Trigonal Ba2SrV2O8 from first principles

The starting structure is Materials Project mp-1228399.

Method
VASP relaxed the atoms and the lattice in PBE+U, with PBE PAW potentials (O, V_pv, Sr_sv, Ba_sv_GW), a 520 eV cutoff, Gaussian smearing of 0.05 eV, U = 3.25 eV on V d and 5×5×5 k-points along the computed cell's own vectors. r2SCAN was run once at that geometry, with no U, from the same starting spins. The spins are collinear and spin–orbit coupling is left out, so no moment has an orbital part. An atom's moment is the part within a sphere round it, so the atoms' moments needn't add up to the cell's.

Computing times, on virtual CPUs of a shared Intel Xeon server
Method | k-points | Work | Runs | Total CPU time
PBE+U (VASP) | 5×5×5 | 1 cell of 13 atoms, relaxed | 5 | 3.8 h
r2SCAN (VASP) | 5×5×5 | 1 cell of 13 atoms, fixed geometry | 1 | 36 min
A total includes any relaxation, mostly from another method's geometry, and further runs for band edges, spin states, other properties or references, whose cells and meshes can differ.

A machine-learned potential finds that the relaxed structure, once disturbed, distorts and gains about 7 meV per atom or more. The PBE+U formation energy is against the pure elements, each relaxed by the same method but with no U on V. It includes the fitted corrections of Wang et al. (2021) that the Materials Project uses: −0.687 eV for each O and −1.700 eV for each V. In a test on known compounds, such values lay typically 0.05 eV per atom from measured enthalpies, and over 0.18 in one case of ten. It doesn't show whether the crystal is stable against other compounds.

Structure
The crystal is trigonal (R3m). Its 13-atom cell in JSON:
{"lattice_angstrom": [[-5.8236, 0.0, 0.0], [2.9118, -5.0433, 0.0], [2.9118, 1.6811, 7.0122]], "species": ["O", "O", "O", "O", "O", "O", "O", "O", "V", "V", "Sr", "Ba", "Ba"], "fractional": [[0.6492, 0.3246, 0.9738], [0.3473, 0.6736, 0.021], [0.5469, 0.2735, 0.3086], [0.0352, 0.2735, 0.3086], [0.0352, 0.7617, 0.3086], [0.456, 0.728, 0.6935], [0.9655, 0.728, 0.6935], [0.9655, 0.2375, 0.6935], [0.8148, 0.4074, 0.2222], [0.1834, 0.5917, 0.7751], [0.4094, 0.2047, 0.6141], [0.5921, 0.796, 0.3881], [0.9995, 0.9998, 0.9993]]}

Spin moments in μB, in the same order of atoms:
PBE+U: 0.00 0.00 0.00 0.00 0.00 0.00 0.00 0.00 0.00 0.00 0.00 0.00 0.00
r2SCAN: 0.00 0.00 0.00 0.00 0.00 0.00 0.00 0.00 0.00 0.00 0.00 0.00 0.00

Results
Property | Method and value
Net spin moment of the 13-atom cell | PBE+U gives 0.00 μB, r2SCAN gives 0.01 μB
Formation energy | PBE+U gives −3.033 eV/atom
Volume | PBE+U gives 15.84 Å³ per atom

In PBE+U the state given has no atom with a moment of 0.1 μB or more, and a gap at the computed k-points. Its spins started with sizes of 3 μB on V. The crystal was first relaxed from a start with parallel spins, and two other patterns of signs were then tried at that geometry. Both ended with much the same moments as the first. An order that wasn't tried may lie lower. The relaxation kept the symmetry of the atoms and their starting spins. Any distortions of under 0.02 Å were then averaged out.